Computed properties of Ti5SSe9 (P3m1)

This crystal was modelled from Hf5SSe9 (P3m1; itself made from HfSe2 by substitution) by replacing Hf by Ti.

Our DFT code relaxed the cell in r2SCAN+D3(BJ), with our DFT code's soft PAW datasets, plane waves to 500 eV, Gaussian smearing of 0.1 eV. That geometry also served for HLE17 (VASP). A copy was also relaxed with rVV10 (our DFT code).

Computing times, on virtual CPUs of a shared AMD EPYC server
Method | k-points | One run
r2SCAN+D3(BJ) (our DFT code) | 10×10×1 | 90 s on 1 CPU
rVV10 (our DFT code) | 10×10×1 | 70 s on 1 CPU
r2SCAN (our DFT code) | 10×10×1 | 72 s on 1 CPU
HLE17 (VASP) | 10×10×1 | not given
HISS+SOC (our DFT code) | 6×6×1 | 11 min on 12 CPUs
HSE06+D3(BJ) (VASP) | 6×6×1 | not given
One run is the wall time to compute the 15-atom cell from scratch, at fixed geometry with those k-points, plus any analysis of its bands, orbitals and charges, which differs between methods.

The formation energy's elemental references include the S8 molecule. HLE17 is the meta-GGA TPSS with its exchange raised by a quarter and its correlation halved, for band gaps. The density of states is a broadened average over interpolated bands, and can be 20% or more from the value at the Fermi level itself.

Property | r2SCAN+D3(BJ) | rVV10 | HLE17
Formation energy (eV/atom) | −1.331 | −1.119 | n/a
Volume per atom (Å³) | 21.53 | 22.13 | n/a
Bulk modulus (GPa) | 37 | 39 | n/a
Density of states within 0.4 eV of E_F (states/eV per atom) | 0.30 | 0.41 | 0.38
Shear modulus (GPa) | 26 | 23 | n/a
Highest phonon at Γ (cm⁻¹) | n/a | 326 | n/a

It has no band gap in r2SCAN+D3(BJ), and the states at the Fermi level are mainly Ti d and Se p.

At 0 K, rVV10 finds no imaginary vibration at the zone centre.

The crystal is trigonal, P3m1 (No. 156), with a = 3.519 Å, c = 30.109 Å. Its sites are S 1b (1/3, 2/3, 0.2485); Se 1c (2/3, 1/3, 0.1528), 1b (1/3, 2/3, 0.0525), 1c (2/3, 1/3, 0.3465), 1c (2/3, 1/3, 0.5480), 1b (1/3, 2/3, 0.4480), 1c (2/3, 1/3, 0.7495), 1b (1/3, 2/3, 0.6495), 1c (2/3, 1/3, 0.9510), 1b (1/3, 2/3, 0.8510); Ti 1a (0, 0, 0.0018), 1a (0, 0, 0.2049), 1a (0, 0, 0.3972), 1a (0, 0, 0.5987), 1a (0, 0, 0.8002).